Monoclinic ZrTiSi2 from first principles

ZrTiSi2 was modelled from ZrTiGe2 (Pm; itself made from TiSi by substitution) by replacing Ge by Si.

How was it computed?
PBEsol: plane-wave DFT (GPAW), gave the structure
LAK: meta-GGA DFT (VASP), relaxed for itself

Computing times, on virtual CPUs of a shared server
Method | k-points | One run
PBEsol (GPAW) | 13×10×7 | 2.7 min on 2 CPUs
LAK (VASP) | 13×10×7 | not given
One run is the wall time to compute the 4-atom cell from scratch, at fixed geometry with those k-points, plus any analysis of its bands, orbitals and charges, which differs between methods.

A machine-learned potential finds that this structure, once disturbed, distorts and gains at least 131 meV per atom. The plasma energy is the unscreened one, from the bands' slopes on the Fermi surface, which was sampled on a fine grid of its own, and not on the k-mesh. It is not the plasmon's energy, which is shifted by transitions between bands. Among metals that have been measured, Drude fits to optical data mostly come within 10% of such values for simple and noble metals. They are up to about 40% lower for transition metals and their compounds, and lower still for strongly correlated ones. The mean over directions is a root mean square. The product ρλ of resistivity and mean free path follows from the Fermi surface alone, which was sampled on a fine grid of its own, and not on the k-mesh. It assumes one mean free path λ for all electrons, and gives neither ρ nor λ by itself. The smaller it is, the less resistivity a thin film's or wire's surfaces add. As a guide to real films it is rough: among metals that have been measured, fits to resistivity against thickness match it for some, and are larger for most, at times tenfold. The mean over directions is a harmonic one.

Where are the atoms?
The crystal is monoclinic (P2/m). Its primitive cell in extended XYZ format, in Å:
4
Lattice="2.884 0 0.0111 0 3.773 0 -0.9414 0 5.8152" pbc="T T T"
Ti 2.243 0 3.066
Si 0.958 1.886 1.79
Si 0.644 1.886 4.33
Zr 2.714 0 0.158

What does the calculation predict?
Method | Formation energy (eV/atom) | Volume per atom (Å³) | Drude plasma energy (mean over directions), in eV | Resistivity times mean free path, ρλ (mean over directions), in 10⁻¹⁶ Ω m²
PBEsol | −0.629 | 15.83 | 4.58 | 13.1
LAK | −0.444 | 16.64 | n/a | n/a

It has no band gap in PBEsol, and the states at the Fermi level are mainly Ti d and Zr d. The machine-learned potential SevenNet-0 has no result, as it relaxes the parent to another structure.